Relaxed structures: TaMoS4

Biaxial strain was applied to TaMoS4 in the (0001) plane. Positive strain is tensile. The atoms and the rest of the lattice relaxed, so that the only stress is the imposed one.

TaMoS4 (P-6m2), +2.4% biaxial strain in the (0001) plane, other dimensions held, relaxed in PBE+D3(BJ) (GPAW):
{"group": "P-6m2", "cell": {"a": 3.306, "c": 11.991}, "sites": [["Mo", "1e", "2/3", "1/3", 0], ["S", "2h", "1/3", "2/3", 0.1264], ["S", "2i", "2/3", "1/3", 0.3693], ["Ta", "1d", "1/3", "2/3", 0.5]]}
